Relaxed structures: CsHfI3

In CsHfI3, every I atom was replaced by Cl or Br. Each began in the structure of CsHfI3, and the atoms and the lattice relaxed within its symmetry.

CsHfI3 (P63/mmc), relaxed in r2SCAN (VASP):
{"group": "P6_3/mmc", "cell": {"a": 8.744, "c": 6.05}, "sites": [["Cs", "2c", "1/3", "2/3", 0.25], ["Hf", "2a", 0, 0, 0], ["I", "6h", 0.1688, 0.3375, 0.75]]}

CsHfI3 (P63/mmc), relaxed in LDA (SIESTA):
{"group": "P6_3/mmc", "cell": {"a": 8.277, "c": 5.983}, "sites": [["Cs", "2c", "1/3", "2/3", 0.25], ["Hf", "2a", 0, 0, 0], ["I", "6h", 0.1742, 0.3483, 0.75]]}

CsHfCl3 (P63/mmc), relaxed in PBEsol (VASP):
{"group": "P6_3/mmc", "cell": {"a": 7.556, "c": 5.523}, "sites": [["Cl", "6h", 0.1676, 0.3351, 0.75], ["Cs", "2c", "1/3", "2/3", 0.25], ["Hf", "2a", 0, 0, 0]]}

CsHfCl3 (P63/mmc), relaxed in LDA (SIESTA):
{"group": "P6_3/mmc", "cell": {"a": 7.299, "c": 5.492}, "sites": [["Cl", "6h", 0.1717, 0.3434, 0.75], ["Cs", "2c", "1/3", "2/3", 0.25], ["Hf", "2a", 0, 0, 0]]}

CsHfBr3 (P63/mmc), relaxed in r2SCAN (VASP):
{"group": "P6_3/mmc", "cell": {"a": 8.137, "c": 5.717}, "sites": [["Br", "6h", 0.1683, 0.3366, 0.75], ["Cs", "2c", "1/3", "2/3", 0.25], ["Hf", "2a", 0, 0, 0]]}

CsHfBr3 (P63/mmc), relaxed in PBEsol (VASP):
{"group": "P6_3/mmc", "cell": {"a": 7.95, "c": 5.693}, "sites": [["Br", "6h", 0.1699, 0.3398, 0.75], ["Cs", "2c", "1/3", "2/3", 0.25], ["Hf", "2a", 0, 0, 0]]}

CsHfBr3 (P63/mmc), relaxed in LDA (SIESTA):
{"group": "P6_3/mmc", "cell": {"a": 7.691, "c": 5.664}, "sites": [["Br", "6h", 0.1738, 0.3475, 0.75], ["Cs", "2c", "1/3", "2/3", 0.25], ["Hf", "2a", 0, 0, 0]]}

CsHfBr3 (P63/mmc), held on the lattice of CsHfI3, relaxed in r2SCAN (VASP):
{"group": "P6_3/mmc", "cell": {"a": 8.747, "c": 6.049}, "sites": [["Br", "6h", 0.1553, 0.3106, 0.75], ["Cs", "2c", "1/3", "2/3", 0.25], ["Hf", "2a", 0, 0, 0]]}

CsHfBr3 (P63/mmc), held on the lattice of CsHfI3, relaxed in PBEsol (VASP):
{"group": "P6_3/mmc", "cell": {"a": 8.477, "c": 6.011}, "sites": [["Br", "6h", 0.1577, 0.3155, 0.75], ["Cs", "2c", "1/3", "2/3", 0.25], ["Hf", "2a", 0, 0, 0]]}
